Relaxed structures: InGaSe2

The amount of Pb in InGaSe2 was varied, by putting it in place of one In atom in cells of 32 and 16 atoms. In each cell the atoms and the lattice relaxed.

InGaSe2 (P-6m2), relaxed in r2SCAN+D3(BJ) (VASP):
{"group": "P-6m2", "cell": {"a": 3.881, "c": 16.564}, "sites": [["Ga", "2g", 0, 0, 0.4265], ["In", "2i", "2/3", "1/3", 0.0839], ["Se", "2g", 0, 0, 0.1651], ["Se", "2i", "2/3", "1/3", 0.3602]]}

Pb substituting for In in InGaSe2 (P-6m2), 12.5% Pb, spin-polarized, relaxed in r2SCAN+D3(BJ) (VASP):
{"group": "P3m1", "cell": {"a": 7.792, "c": 16.634}, "sites": [["Ga", "1a", 0, 0, 0.4271], ["Ga", "1a", 0, 0, 0.5734], ["Ga", "3d", 0.5001, 0.0002, 0.427], ["Ga", "3d", 0.5002, 0.0004, 0.5736], ["In", "1b", "1/3", "2/3", 0.9014], ["In", "3d", 0.3375, 0.1687, 0.9164], ["In", "3d", 0.3378, 0.1689, 0.0845], ["Pb", "1b", "1/3", "2/3", 0.0864], ["Se", "1a", 0, 0, 0.162], ["Se", "1a", 0, 0, 0.8391], ["Se", "1b", "1/3", "2/3", 0.3615], ["Se", "1b", "1/3", "2/3", 0.639], ["Se", "3d", 0.3331, 0.1665, 0.6391], ["Se", "3d", 0.3331, 0.1665, 0.3615], ["Se", "3d", 0.5063, 0.0125, 0.8302], ["Se", "3d", 0.5078, 0.0155, 0.1711]]}

Pb substituting for In in InGaSe2 (P-6m2), 12.5% Pb, spin-polarized, relaxed in PBE+D3(BJ) (GPAW):
{"group": "P3m1", "cell": {"a": 7.829, "c": 16.406}, "sites": [["Ga", "1a", 0, 0, 0.4256], ["Ga", "1a", 0, 0, 0.5752], ["Ga", "3d", 0.5, 0.0001, 0.4253], ["Ga", "3d", 0.5001, 0.0003, 0.5753], ["In", "1b", "1/3", "2/3", 0.8996], ["In", "3d", 0.3359, 0.1679, 0.9156], ["In", "3d", 0.336, 0.168, 0.0857], ["Pb", "1b", "1/3", "2/3", 0.0866], ["Se", "1a", 0, 0, 0.1663], ["Se", "1a", 0, 0, 0.8352], ["Se", "1b", "1/3", "2/3", 0.3571], ["Se", "1b", "1/3", "2/3", 0.6433], ["Se", "3d", 0.3329, 0.1664, 0.3572], ["Se", "3d", 0.333, 0.1665, 0.6434], ["Se", "3d", 0.5065, 0.0131, 0.8277], ["Se", "3d", 0.5071, 0.0143, 0.1734]]}

Pb substituting for In in InGaSe2 (P-6m2), 25% Pb, relaxed in r2SCAN+D3(BJ) (VASP):
16
Lattice="3.8757 0 0 -1.9378 3.3564 0 0 0 33.0006" pbc="T T T"
Pb 0.957 0.843 1.234
Se 0.957 3.08 2.873
Se 0.957 0.843 5.975
Ga 0.957 3.08 7.07
Ga 0.957 3.08 9.507
Se 0.957 0.843 10.608
Se -0.981 1.961 13.772
In 0.957 3.08 15.117
In 0.957 3.08 17.895
Se -0.981 1.961 19.241
Se 0.957 3.08 22.462
Ga -0.981 1.961 23.563
Ga -0.981 1.961 26
Se 0.957 3.08 27.095
Se 0.957 0.843 30.205
In -0.981 1.961 31.596

Pb substituting for In in InGaSe2 (P-6m2), 25% Pb, relaxed in PBE+D3(BJ) (GPAW):
16
Lattice="3.8893 0 0 -1.9446 3.3682 0 0 0 32.4985" pbc="T T T"
Pb 0.961 0.846 1.21
Se 0.961 3.091 2.864
Se 0.961 0.846 5.805
Ga 0.961 3.091 6.933
Ga 0.961 3.091 9.391
Se 0.961 0.846 10.522
Se -0.984 1.968 13.496
In 0.961 3.091 14.856
In 0.961 3.091 17.632
Se -0.984 1.968 18.993
Se 0.961 3.091 22.065
Ga -0.984 1.968 23.197
Ga -0.984 1.968 25.653
Se 0.961 3.091 26.779
Se 0.961 0.846 29.692
In -0.984 1.968 31.102
